Ge2Sb3O10 (C2/m)

This crystal was modelled from Pb2P3O10 (Cm) by replacing Pb by Sn, then replacing P by Sb, then replacing Sn by Ge.

VASP relaxed the cell in r2SCAN, with PBE PAW potentials (O, Ge_d, Sb), a 520 eV cutoff, Gaussian smearing of 0.1 eV. A copy was also relaxed with the machine-learned potential SevenNet-l3i5.

Computing times, on virtual CPUs of a shared Intel Xeon server
Method | k-points | One run
r2SCAN (VASP) | 6×6×6 | not given
r2SCAN (GPAW) | 6×6×6 | 14 min on 8 CPUs
OFR2 (VASP) | 6×6×6 | not given
SevenNet-l3i5 | n/a | 1.2 s on 1 CPU
One run is the wall time to compute the 15-atom cell from scratch, at fixed geometry with those k-points, plus any analysis of its bands, orbitals and charges, which differs between methods.

A machine-learned potential finds that this structure, once disturbed, distorts and gains at least 23 meV per atom. The density of states is a broadened average over interpolated bands, and can be 20% or more from the value at the Fermi level itself. A review of the runs doubts the density of states, as the average over energy may be far from the value at the Fermi level itself, and can even change the other way.

Formation energy (eV/atom): r2SCAN gives −1.449, SevenNet-l3i5 gives −1.305
Volume per atom (Å³): r2SCAN gives 11.96, SevenNet-l3i5 gives 12.44
Bulk modulus (GPa): SevenNet-l3i5 gives 113
Density of states within 0.4 eV of E_F (states/eV per atom): r2SCAN gives 0.19

It has no band gap in r2SCAN, and the states at the Fermi level are mainly O p and Sb s. The hybrid HSE06 in the program VASP has no result, as it failed a test of convergence.

At 0 K, SevenNet-l3i5 finds it unstable, with imaginary vibration at the zone centre (down to 180i cm⁻¹).

{"space_group": "C2/m (No. 12)", "abc_angstrom": [5.313, 13.973, 4.871], "angles": [90, 97.25, 90], "sites": [["O", "4i", 0.6892, 0, 0.2063], ["O", "8j", 0.1365, 0.2957, 0.2658], ["O", "8j", 0.2147, 0.1019, 0.19], ["Sb", "2a", 0, 0, 0], ["Sb", "4h", 0, 0.1847, 0.5], ["Ge", "4g", 0, 0.3874, 0]]}